Relaxed structures: BaLaNi2As2

In BaLaNi2As2, every As atom was replaced by P, Sb or Bi. Each began in the structure of BaLaNi2As2, and the atoms and the lattice relaxed within its symmetry.

BaLaNi2As2 (P-3m1), relaxed in HISS (our DFT code):
{"group": "P-3m1", "cell": {"a": 4.16, "c": 8.799}, "sites": [["As", "2d", "1/3", "2/3", 0.7308], ["Ba", "1a", 0, 0, 0], ["La", "1b", 0, 0, 0.5], ["Ni", "2d", "1/3", "2/3", 0.2709]]}

BaLaNi2As2 (P-3m1), relaxed in HSE06 (our DFT code):
{"group": "P-3m1", "cell": {"a": 4.163, "c": 8.833}, "sites": [["As", "2d", "1/3", "2/3", 0.7307], ["Ba", "1a", 0, 0, 0], ["La", "1b", 0, 0, 0.5], ["Ni", "2d", "1/3", "2/3", 0.2715]]}

BaLaNi2As2 (P-3m1), relaxed in AM05 (SIESTA):
{"group": "P-3m1", "cell": {"a": 4.12, "c": 8.782}, "sites": [["As", "2d", "1/3", "2/3", 0.7326], ["Ba", "1a", 0, 0, 0], ["La", "1b", 0, 0, 0.5], ["Ni", "2d", "1/3", "2/3", 0.272]]}

BaLaNi2P2 (P-3m1), relaxed in PBEsol (our DFT code):
{"group": "P-3m1", "cell": {"a": 3.954, "c": 8.806}, "sites": [["Ba", "1a", 0, 0, 0], ["La", "1b", 0, 0, 0.5], ["Ni", "2d", "1/3", "2/3", 0.2677], ["P", "2d", "1/3", "2/3", 0.7308]]}

BaLaNi2P2 (P-3m1), relaxed in HSE06 (our DFT code):
{"group": "P-3m1", "cell": {"a": 4.018, "c": 8.778}, "sites": [["Ba", "1a", 0, 0, 0], ["La", "1b", 0, 0, 0.5], ["Ni", "2d", "1/3", "2/3", 0.2684], ["P", "2d", "1/3", "2/3", 0.7298]]}

BaLaNi2P2 (P-3m1), relaxed in AM05 (SIESTA):
{"group": "P-3m1", "cell": {"a": 3.96, "c": 8.799}, "sites": [["Ba", "1a", 0, 0, 0], ["La", "1b", 0, 0, 0.5], ["Ni", "2d", "1/3", "2/3", 0.2682], ["P", "2d", "1/3", "2/3", 0.7313]]}

BaLaNi2Sb2 (P-3m1), relaxed in PBEsol (our DFT code):
{"group": "P-3m1", "cell": {"a": 4.354, "c": 9.132}, "sites": [["Ba", "1a", 0, 0, 0], ["La", "1b", 0, 0, 0.5], ["Ni", "2d", "1/3", "2/3", 0.2819], ["Sb", "2d", "1/3", "2/3", 0.7343]]}

BaLaNi2Sb2 (P-3m1), relaxed in HSE06 (our DFT code):
{"group": "P-3m1", "cell": {"a": 4.405, "c": 9.196}, "sites": [["Ba", "1a", 0, 0, 0], ["La", "1b", 0, 0, 0.5], ["Ni", "2d", "1/3", "2/3", 0.2795], ["Sb", "2d", "1/3", "2/3", 0.7326]]}

BaLaNi2Sb2 (P-3m1), relaxed in AM05 (SIESTA):
{"group": "P-3m1", "cell": {"a": 4.372, "c": 9.041}, "sites": [["Ba", "1a", 0, 0, 0], ["La", "1b", 0, 0, 0.5], ["Ni", "2d", "1/3", "2/3", 0.2853], ["Sb", "2d", "1/3", "2/3", 0.735]]}

BaLaNi2Bi2 (P-3m1), relaxed in PBEsol (our DFT code):
{"group": "P-3m1", "cell": {"a": 4.476, "c": 9.12}, "sites": [["Ba", "1a", 0, 0, 0], ["Bi", "2d", "1/3", "2/3", 0.7358], ["La", "1b", 0, 0, 0.5], ["Ni", "2d", "1/3", "2/3", 0.2907]]}

BaLaNi2Bi2 (P-3m1), relaxed in HISS (our DFT code):
{"group": "P-3m1", "cell": {"a": 4.509, "c": 9.214}, "sites": [["Ba", "1a", 0, 0, 0], ["Bi", "2d", "1/3", "2/3", 0.7341], ["La", "1b", 0, 0, 0.5], ["Ni", "2d", "1/3", "2/3", 0.2844]]}

BaLaNi2Bi2 (P-3m1), relaxed in HSE06 (our DFT code):
{"group": "P-3m1", "cell": {"a": 4.516, "c": 9.236}, "sites": [["Ba", "1a", 0, 0, 0], ["Bi", "2d", "1/3", "2/3", 0.7342], ["La", "1b", 0, 0, 0.5], ["Ni", "2d", "1/3", "2/3", 0.2859]]}

BaLaNi2Bi2 (P-3m1), relaxed in AM05 (SIESTA):
{"group": "P-3m1", "cell": {"a": 4.497, "c": 9.016}, "sites": [["Ba", "1a", 0, 0, 0], ["Bi", "2d", "1/3", "2/3", 0.7367], ["La", "1b", 0, 0, 0.5], ["Ni", "2d", "1/3", "2/3", 0.2981]]}

BaLaNi2P2 (P-3m1), held on the lattice of BaLaNi2As2, relaxed in r2SCAN (our DFT code):
{"group": "P-3m1", "cell": {"a": 4.147, "c": 8.959}, "sites": [["Ba", "1a", 0, 0, 0], ["La", "1b", 0, 0, 0.5], ["Ni", "2d", "1/3", "2/3", 0.2717], ["P", "2d", "1/3", "2/3", 0.7287]]}

BaLaNi2P2 (P-3m1), held on the lattice of BaLaNi2As2, relaxed in PBEsol (our DFT code):
{"group": "P-3m1", "cell": {"a": 4.104, "c": 8.831}, "sites": [["Ba", "1a", 0, 0, 0], ["La", "1b", 0, 0, 0.5], ["Ni", "2d", "1/3", "2/3", 0.271], ["P", "2d", "1/3", "2/3", 0.7282]]}

BaLaNi2P2 (P-3m1), held on the lattice of BaLaNi2As2, relaxed in HSE06 (our DFT code):
{"group": "P-3m1", "cell": {"a": 4.164, "c": 8.831}, "sites": [["Ba", "1a", 0, 0, 0], ["La", "1b", 0, 0, 0.5], ["Ni", "2d", "1/3", "2/3", 0.2717], ["P", "2d", "1/3", "2/3", 0.7275]]}

BaLaNi2P2 (P-3m1), held on the lattice of BaLaNi2As2, relaxed in AM05 (SIESTA):
{"group": "P-3m1", "cell": {"a": 4.12, "c": 8.782}, "sites": [["Ba", "1a", 0, 0, 0], ["La", "1b", 0, 0, 0.5], ["Ni", "2d", "1/3", "2/3", 0.2715], ["P", "2d", "1/3", "2/3", 0.729]]}
